BaSrH3Cl (C2/m)

This crystal was derived from Ba2H3Br (P-3m1) by replacing 50% of the Ba by Sr in an ordered pattern, then replacing Br by Cl.

How was it computed?
We optimised the atoms and lattice with plane-wave r2SCAN in our DFT code, keeping the symmetry. We then ran the hybrid HSE06 (our DFT code) and the hybrid HISS+SOC (our DFT code) on the result. For comparison we relaxed it with PBEsol (our DFT code).

Computing times, on virtual CPUs of a shared AMD EPYC server
Method | k-points | One run
r2SCAN (our DFT code) | 6×4×6 | 59 s on 1 CPU
PBEsol (our DFT code) | 6×4×6 | 36 s on 1 CPU
GLLB-SC (GPAW) | 6×4×6 | not given
HSE06 (our DFT code) | 3×2×3 | 30 s on 1 CPU
HISS+SOC (our DFT code) | 3×2×3 | 87 s on 2 CPUs
One run is the wall time to compute the 12-atom cell from scratch, at fixed geometry with those k-points, plus any analysis of its bands, orbitals and charges, which differs between methods.

HISS is a doubly range-separated hybrid on PBE, with exact exchange only at middle range.

Where are the atoms?
{"space_group": "C2/m (No. 12)", "abc_angstrom": [15.988, 4.263, 7.426], "angles": [90, 117.23, 90], "sites": [["H", "2a", 0, 0, 0], ["H", "2d", 0, 0.5, 0.5], ["H", "4i", 0.5774, 0, 0.2334], ["H", "4i", 0.0803, 0, 0.7572], ["Cl", "4i", 0.2473, 0, 0.2297], ["Ba", "4i", 0.105, 0, 0.4384], ["Sr", "4i", 0.4011, 0, 0.0668]]}

What is known of its stability?
At 0 K, r2SCAN finds no imaginary vibration at the zone centre.

What does the calculation predict?
Property | Method and value
Band gap (eV) | r2SCAN gives 2.44, HSE06 gives 2.90, PBEsol gives 1.72, HISS+SOC gives 3.29
Formation energy (eV/atom) | r2SCAN gives −1.233, PBEsol gives −1.115
Volume per atom (Å³) | r2SCAN gives 18.75, PBEsol gives 17.89
Mean static permittivity | r2SCAN gives 11.3, PBEsol gives 11.5
Bulk modulus (GPa) | PBEsol gives 38
Harmonic-mean electron mass (m_e) | r2SCAN gives 0.582

In r2SCAN the gap is indirect; the valence edge is mainly H s; the conduction edge is mainly Ba d and Sr d. GLLB-SC in the program GPAW disagrees on the band gap, giving 4.54 eV.